Tetragonal Fe2PtNi5 from first principles

The starting structure is that of Ni3Fe (Pm-3m), with 1/6 of the Ni replaced by Pt in one ordered arrangement.

Method
We optimised the atoms and lattice with plane-wave PBEsol in VASP, keeping the symmetry. We then ran all-electron LDA (FLEUR) on the result. For comparison we relaxed it with the machine-learned potential PET-OMat-S.

Computing times, on virtual CPUs of a shared server
Method | k-points | One run
PBEsol (VASP) | 10×10×5 | not given
LDA (FLEUR) | 10×10×5 | 15 min on 2 CPUs
PET-OMat-S | n/a | under 1 s on 1 CPU
One run is the wall time to compute the 8-atom cell from scratch, at fixed geometry with those k-points, plus any analysis of its bands, orbitals and charges, which differs between methods.

The density of states is a broadened average over interpolated bands, and can be 20% or more from the value at the Fermi level itself. Bulk Fe2PtNi5 was computed with parallel spins. At its relaxed geometry under PBEsol, one antiparallel start ends about 30 meV per magnetic atom higher, and no other order was tried. The k-mesh alone can make changes of about 3% in the density of states, so its trend here is hardly resolved.

Structure
The crystal is tetragonal (P4/mmm). Its primitive cell in extended XYZ format, in Å:
8
Lattice="0 2.5265 -2.5265 0 2.5265 2.5265 7.0708 0 0" pbc="T T T"
Fe 0 0 0
Fe 3.535 0 0
Ni 1.693 1.263 1.263
Ni 0 2.526 0
Ni 1.693 1.263 -1.263
Ni 5.378 1.263 1.263
Ni 5.378 1.263 -1.263
Pt 3.535 2.526 0

Properties
Property | PBEsol | PET-OMat-S | LDA
Formation energy (eV/atom) | −0.108 | −0.123 | n/a
Spin moment per atom (μB) | 1.17 | n/a | 1.15
Volume per atom (Å³) | 11.28 | 11.72 | n/a
Bulk modulus (GPa) | n/a | 124 | n/a
Density of states at E_F (states/eV per atom) | 0.81 | n/a | 0.89

It has no band gap in PBEsol, and the states at the Fermi level are mainly Ni d and Fe d. The force field EAM disagrees on the bulk modulus, giving 174 GPa.

Stability
At 0 K, PET-OMat-S finds no imaginary vibration in a supercell of 32 atoms.